Relaxed structures: In3GaAs2Sb2

In In3GaAs2Sb2, one As atom in 8 (5-fold site) was replaced by Se or Te. All runs used one cell of 32 atoms, in which the atoms and the lattice relaxed.

In3GaAs2Sb2 (Pm), relaxed in PBEsol:
{"group": "Pm", "cell": {"a": 6.22, "b": 5.603, "c": 6.223, "beta": 118.97}, "sites": [["As", "1a", 0.53, 0, 0.9904], ["As", "1b", 0.0036, 0.5, 0.9901], ["Ga", "1a", 0.9629, 0, 0.0118], ["In", "1a", 0.0373, 0, 0.5919], ["In", "1b", 0.4599, 0.5, 0.0114], ["In", "1b", 0.5516, 0.5, 0.5678], ["Sb", "1a", 0.4597, 0, 0.4065], ["Sb", "1b", 0.995, 0.5, 0.4301]]}

In3GaAs2Sb2 (Pm), relaxed in r2SCAN:
{"group": "Pm", "cell": {"a": 6.222, "b": 5.623, "c": 6.406, "beta": 118.75}, "sites": [["As", "1a", 0.5328, 0, 0.9988], ["As", "1b", 0.9989, 0.5, 0.9934], ["Ga", "1a", 0.9636, 0, 0.0123], ["In", "1a", 0.0408, 0, 0.6077], ["In", "1b", 0.4554, 0.5, 0.0035], ["In", "1b", 0.5579, 0.5, 0.5654], ["Sb", "1a", 0.4543, 0, 0.3894], ["Sb", "1b", 0.9961, 0.5, 0.4295]]}

Se substituting for As (5-fold site) in In3GaAs2Sb2 (Pm), 1 in 8, relaxed in PBEsol:
32
Lattice="-3.1588 5.6492 5.4352 -3.1588 -5.6492 5.4352 9.3043 5.6492 5.3434" pbc="T T T"
As 1.416 -0.001 2.528
In 1.695 2.825 2.914
In 0.407 -0.008 5.209
Sb -0.442 -2.825 5.445
Sb -0.443 2.825 5.397
As 3.026 2.825 5.364
Sb 5.797 2.825 5.436
Ga -2.97 0.003 5.643
Ga 3.232 0.115 5.594
Ga 3.232 5.534 5.594
Ga -2.97 5.646 5.643
In 1.726 2.825 7.814
In -4.514 -2.825 7.859
As 4.48 -0.013 7.906
In -4.518 2.825 7.884
As 4.48 5.663 7.906
As -1.742 0.001 7.963
Sb 1.062 0.012 8.34
In -1.479 2.825 8.3
In 4.761 2.825 8.322
Sb 1.062 5.637 8.34
Sb 7.285 5.651 8.283
In 4.772 8.474 8.304
In -2.752 0.008 10.645
In 3.49 -0.006 10.593
In 3.49 5.656 10.593
Se -0.177 2.825 10.795
Sb 2.686 2.825 10.832
As 6.089 2.825 10.765
As 6.085 8.474 10.763
In -1.446 2.825 13.292
Sb 4.126 5.647 13.719

Te substituting for As (5-fold site) in In3GaAs2Sb2 (Pm), 1 in 8, relaxed in PBEsol:
32
Lattice="-3.1771 5.6678 5.4576 -3.1771 -5.6678 5.4576 9.3436 5.6678 5.3603" pbc="T T T"
As 1.415 0.006 2.542
In 1.689 2.834 2.895
In 0.419 -0.009 5.228
Sb -0.432 2.834 5.393
As 3.014 2.834 5.38
Sb -0.454 -2.834 5.461
Sb 5.836 2.834 5.475
Ga 3.282 0.165 5.62
Ga 3.282 5.503 5.62
Ga -2.98 -0.001 5.661
Ga -2.98 5.669 5.661
In 1.722 2.834 7.85
In -4.537 -2.834 7.898
As 4.511 -0.007 7.94
In -4.574 2.834 7.933
As 4.511 5.675 7.94
As -1.762 -0.006 7.999
In -1.559 2.834 8.187
Sb 7.307 5.673 8.31
In 4.795 8.502 8.338
Sb 1.037 0.021 8.361
In 4.768 2.834 8.361
Sb 1.037 5.647 8.361
In 3.512 -0.018 10.622
In 3.512 5.686 10.622
In -2.759 0.009 10.686
Te -0.226 2.834 10.845
As 6.114 2.834 10.808
As 6.103 8.502 10.81
Sb 2.794 2.834 10.874
In -1.52 2.834 13.502
Sb 4.13 5.663 13.768
